Relaxed structures: GeSi9

In GeSi9, one Si atom in 27 (site 1 of 3) was replaced by B, P or Sb. All runs used one cell of 30 atoms, in which the atoms and the lattice relaxed.

B substituting for Si (site 1 of 3) in GeSi9 (I-4), 1 in 27, relaxed in r2SCAN (VASP):
30
Lattice="-0.0017 8.559 0.001 8.5564 -0.0017 0.0008 4.2766 4.2777 -8.0824" pbc="T T T"
Si 10.261 11.942 -8.062
Si 6.913 5.347 -7.911
Si 8.463 8.356 -7.935
Si 11.055 5.148 -6.723
B 7.701 6.851 -6.734
Ge 4.347 8.543 -6.719
Si 9.393 10.19 -6.747
Si 5.995 12.053 -6.748
Si 9.223 6.103 -5.555
Si 6.211 7.598 -5.512
Si 4.249 4.302 -5.386
Si 11.123 9.403 -5.361
Si 7.685 11.105 -5.411
Ge 8.543 4.323 -4.076
Si 5.162 6.027 -4.078
Si 10.231 7.656 -4.076
Si 6.867 9.365 -4.077
Si 3.423 2.573 -4.034
Si 5.161 1.701 -2.729
Si 1.717 3.439 -2.681
Si 6.793 5.13 -2.659
Si 3.411 6.823 -2.719
Si 8.585 8.572 -2.679
Si 7.699 6.852 -1.351
Si 0.9 1.719 -1.306
Si 5.935 3.406 -1.311
Si 2.619 5.106 -1.311
Ge 4.225 8.585 -1.31
Si 7.687 2.546 -0.02
Si 0.891 6.041 -0.026

B substituting for Si (site 1 of 3) in GeSi9 (I-4), 1 in 27, relaxed in PBEsol (VASP):
30
Lattice="-0.0015 8.5506 0.0013 8.548 -0.0015 0.0018 4.2716 4.2733 -8.0684" pbc="T T T"
Si 10.248 11.929 -8.049
Si 6.909 5.351 -7.89
Si 8.45 8.338 -7.914
Si 11.039 5.142 -6.707
B 7.693 6.844 -6.722
Ge 4.347 8.535 -6.704
Si 9.383 10.174 -6.737
Si 5.987 12.046 -6.738
Si 9.204 6.1 -5.552
Si 6.214 7.587 -5.509
Si 4.242 4.3 -5.375
Si 7.677 11.094 -5.404
Si 11.114 9.392 -5.348
Ge 8.534 4.322 -4.071
Si 5.159 6.027 -4.074
Si 10.219 7.641 -4.071
Si 6.861 9.353 -4.072
Si 3.419 2.571 -4.023
Si 5.158 1.696 -2.724
Si 1.712 3.439 -2.675
Si 6.783 5.123 -2.654
Si 3.408 6.817 -2.714
Si 8.58 8.567 -2.674
Si 7.691 6.846 -1.352
Si 0.903 1.717 -1.3
Si 5.925 3.403 -1.305
Si 2.624 5.1 -1.305
Ge 4.215 8.578 -1.305
Si 7.679 2.544 -0.017
Si 0.891 6.036 -0.028

P substituting for Si (site 1 of 3) in GeSi9 (I-4), 1 in 27, relaxed in r2SCAN (VASP):
30
Lattice="-0.0046 8.6102 -0.0036 8.5963 -0.0046 0.0014 4.2945 4.3062 -8.1738" pbc="T T T"
Si 8.587 8.595 -8.174
Si 10.323 12.017 -8.158
Si 6.854 5.192 -8.146
Si 11.157 5.159 -6.826
P 7.734 6.894 -6.81
Ge 4.313 8.616 -6.829
Si 9.453 10.303 -6.799
Si 5.999 12.075 -6.799
Si 9.448 6.05 -5.472
Si 7.716 11.167 -5.479
Si 4.272 4.312 -5.444
Si 6.05 7.731 -5.431
Si 11.166 9.475 -5.421
Si 3.437 2.591 -4.086
Ge 8.566 4.303 -4.087
Si 5.162 6.011 -4.091
Si 10.295 7.754 -4.091
Si 6.908 9.465 -4.093
Si 5.172 1.73 -2.766
Si 3.421 6.864 -2.754
Si 1.737 3.443 -2.715
Si 6.835 5.175 -2.682
Si 8.605 8.61 -2.709
Si 0.861 1.741 -1.357
Si 6.006 3.415 -1.362
Si 2.579 5.159 -1.363
Si 7.734 6.893 -1.363
Ge 4.3 8.616 -1.364
Si 7.721 2.555 -0.02
Si 0.879 6.073 -0.034

P substituting for Si (site 1 of 3) in GeSi9 (I-4), 1 in 27, relaxed in PBEsol (VASP):
30
Lattice="-0.002 8.5991 -0.0029 8.592 -0.002 0.0013 4.2937 4.3013 -8.1672" pbc="T T T"
Si 8.586 8.582 -8.166
Si 10.319 12.001 -8.152
Si 6.854 5.19 -8.139
Si 11.151 5.154 -6.822
P 7.732 6.887 -6.804
Ge 4.316 8.607 -6.824
Si 9.452 10.288 -6.792
Si 5.998 12.064 -6.792
Si 9.443 6.045 -5.469
Si 7.716 11.155 -5.476
Si 4.267 4.309 -5.439
Si 6.051 7.722 -5.427
Si 11.166 9.464 -5.415
Si 3.436 2.589 -4.082
Ge 8.56 4.301 -4.084
Si 5.162 6.004 -4.088
Si 10.292 7.746 -4.087
Si 6.911 9.454 -4.09
Si 5.171 1.726 -2.767
Si 3.422 6.856 -2.751
Si 1.736 3.442 -2.715
Si 6.832 5.169 -2.678
Si 8.605 8.602 -2.704
Si 0.862 1.742 -1.356
Si 6.003 3.408 -1.361
Si 2.581 5.152 -1.361
Si 7.732 6.887 -1.362
Ge 4.3 8.606 -1.363
Si 7.718 2.554 -0.019
Si 0.881 6.069 -0.034

Sb substituting for Si (site 1 of 3) in GeSi9 (I-4), 1 in 27, relaxed in r2SCAN (VASP):
30
Lattice="0.0115 8.6662 -0.0005 8.6876 0.0115 0 4.3495 4.3393 -8.2409" pbc="T T T"
Si 10.478 12.149 -8.213
Si 11.355 5.205 -6.879
Sb 7.829 6.951 -6.867
Ge 4.308 8.683 -6.881
Si 9.579 10.45 -6.855
Si 6.08 12.096 -6.857
Si 4.365 4.327 -5.495
Si 11.267 9.574 -5.47
Si 7.82 11.252 -5.517
Si 9.733 6.032 -5.402
Si 5.959 7.865 -5.356
Si 3.479 2.613 -4.126
Ge 8.7 4.315 -4.095
Si 5.201 6.036 -4.098
Si 10.444 7.845 -4.1
Si 6.962 9.57 -4.099
Si 5.218 1.783 -2.766
Si 3.468 6.914 -2.772
Si 8.68 8.667 -2.754
Si 1.778 3.437 -2.715
Si 6.95 5.235 -2.728
Si 0.84 1.718 -1.399
Si 6.108 3.484 -1.4
Si 2.593 5.219 -1.397
Si 7.83 6.952 -1.367
Ge 4.387 8.655 -1.398
Si 2.511 0.727 -0.091
Si 4.424 4.493 -0.114
Si 7.808 2.586 -0.027
Si 0.88 6.076 -0.023

Sb substituting for Si (site 1 of 3) in GeSi9 (I-4), 1 in 27, relaxed in PBEsol (VASP):
30
Lattice="0.0112 8.6568 -0.0006 8.6785 0.0112 0 4.3449 4.3346 -8.2333" pbc="T T T"
Si 10.466 12.135 -8.206
Si 11.344 5.2 -6.875
Sb 7.821 6.944 -6.861
Ge 4.302 8.673 -6.877
Si 9.569 10.439 -6.847
Si 6.073 12.083 -6.848
Si 4.36 4.323 -5.49
Si 11.256 9.563 -5.466
Si 7.811 11.24 -5.511
Si 9.726 6.023 -5.394
Si 5.949 7.857 -5.35
Si 3.475 2.61 -4.124
Ge 8.69 4.309 -4.09
Si 5.196 6.027 -4.093
Si 10.433 7.839 -4.095
Si 6.956 9.56 -4.095
Si 5.212 1.781 -2.765
Si 3.465 6.907 -2.769
Si 8.67 8.656 -2.751
Si 1.777 3.433 -2.713
Si 6.943 5.23 -2.724
Si 0.839 1.717 -1.399
Si 6.102 3.478 -1.4
Si 2.588 5.214 -1.396
Si 7.821 6.945 -1.364
Ge 4.385 8.645 -1.398
Si 2.509 0.724 -0.093
Si 4.42 4.491 -0.117
Si 7.8 2.583 -0.029
Si 0.879 6.07 -0.022
